Relaxed structures: Y3AsS2

In Y3AsS2, a fraction x of the As atoms was replaced by P. Every composition used one cell of 12 atoms with 2 of these sites, and the atoms and the lattice relaxed.

Y3AsS2 (P-3m1), relaxed in optPBE-vdW (VASP):
{"group": "P-3m1", "cell": {"a": 4.007, "c": 9.729}, "sites": [["As", "1b", 0, 0, 0.5], ["S", "2d", "1/3", "2/3", 0.8385], ["Y", "1a", 0, 0, 0], ["Y", "2d", "1/3", "2/3", 0.3284]]}

Y3AsS2 (P-3m1), relaxed in r2SCAN+D3(BJ) (our DFT code):
{"group": "P-3m1", "cell": {"a": 3.971, "c": 9.645}, "sites": [["As", "1b", 0, 0, 0.5], ["S", "2d", "1/3", "2/3", 0.1616], ["Y", "1a", 0, 0, 0], ["Y", "2d", "1/3", "2/3", 0.6713]]}

Y3AsS2 (started in P-3m1), relaxed in HSE06 (our DFT code):
{"group": "C2/m", "cell": {"a": 6.889, "b": 3.979, "c": 9.661, "beta": 90.01}, "sites": [["As", "2c", 0, 0, 0.5], ["S", "4i", 0.1666, 0.5, 0.8385], ["Y", "2a", 0, 0, 0], ["Y", "4i", 0.1667, 0.5, 0.3286]]}

Y6AsPS4 (C2/m), relaxed in PBEsol (our DFT code):
{"group": "C2/m", "cell": {"a": 20.253, "b": 3.922, "c": 6.802, "beta": 109.58}, "sites": [["As", "2d", 0, 0.5, 0.5], ["P", "2a", 0, 0, 0], ["S", "4i", 0.168, 0, 0.5011], ["S", "4i", 0.169, 0.5, 0.0028], ["Y", "4i", 0.0833, 0.5, 0.2442], ["Y", "4i", 0.0849, 0, 0.7576], ["Y", "4i", 0.2499, 0.5, 0.7504]]}

Y6AsPS4 (C2/m), relaxed in optPBE-vdW (VASP):
{"group": "C2/m", "cell": {"a": 20.582, "b": 3.984, "c": 6.91, "beta": 109.57}, "sites": [["As", "2d", 0, 0.5, 0.5], ["P", "2a", 0, 0, 0], ["S", "4i", 0.1682, 0, 0.5012], ["S", "4i", 0.169, 0.5, 0.0029], ["Y", "4i", 0.0825, 0.5, 0.2428], ["Y", "4i", 0.0843, 0, 0.7577], ["Y", "4i", 0.2499, 0.5, 0.7512]]}

Y6AsPS4 (C2/m), relaxed in r2SCAN+D3(BJ) (our DFT code):
{"group": "C2/m", "cell": {"a": 20.412, "b": 3.95, "c": 6.85, "beta": 109.56}, "sites": [["As", "2d", 0, 0.5, 0.5], ["P", "2a", 0, 0, 0], ["S", "4i", 0.1683, 0, 0.5013], ["S", "4i", 0.169, 0.5, 0.0028], ["Y", "4i", 0.0827, 0.5, 0.2436], ["Y", "4i", 0.0842, 0, 0.7569], ["Y", "4i", 0.25, 0.5, 0.7513]]}

Y6AsPS4 (C2/m), relaxed in HSE06 (our DFT code):
{"group": "C2/m", "cell": {"a": 20.44, "b": 3.957, "c": 6.861, "beta": 109.56}, "sites": [["As", "2d", 0, 0.5, 0.5], ["P", "2a", 0, 0, 0], ["S", "4i", 0.1685, 0, 0.5014], ["S", "4i", 0.1689, 0.5, 0.0029], ["Y", "4i", 0.0826, 0.5, 0.243], ["Y", "4i", 0.0843, 0, 0.7575], ["Y", "4i", 0.25, 0, 0.2474]]}

Y3PS2 (P-3m1), relaxed in PBEsol (our DFT code):
{"group": "P-3m1", "cell": {"a": 3.904, "c": 9.518}, "sites": [["P", "1b", 0, 0, 0.5], ["S", "2d", "1/3", "2/3", 0.1642], ["Y", "1a", 0, 0, 0], ["Y", "2d", "1/3", "2/3", 0.6641]]}

Y3PS2 (P-3m1), relaxed in optPBE-vdW (VASP):
{"group": "P-3m1", "cell": {"a": 3.963, "c": 9.673}, "sites": [["P", "1b", 0, 0, 0.5], ["S", "2d", "1/3", "2/3", 0.1641], ["Y", "1a", 0, 0, 0], ["Y", "2d", "1/3", "2/3", 0.6626]]}

Y3PS2 (started in P-3m1), relaxed in r2SCAN+D3(BJ) (our DFT code):
{"group": "C2/m", "cell": {"a": 6.811, "b": 3.932, "c": 9.592, "beta": 90.01}, "sites": [["P", "2c", 0, 0, 0.5], ["S", "4i", 0.1666, 0.5, 0.8361], ["Y", "2a", 0, 0, 0], ["Y", "4i", 0.1667, 0.5, 0.3369]]}

Y3PS2 (started in P-3m1), relaxed in HSE06 (our DFT code):
{"group": "C2/m", "cell": {"a": 6.819, "b": 3.938, "c": 9.603, "beta": 90.01}, "sites": [["P", "2c", 0, 0, 0.5], ["S", "4i", 0.1666, 0.5, 0.8362], ["Y", "2a", 0, 0, 0], ["Y", "4i", 0.1666, 0.5, 0.3371]]}
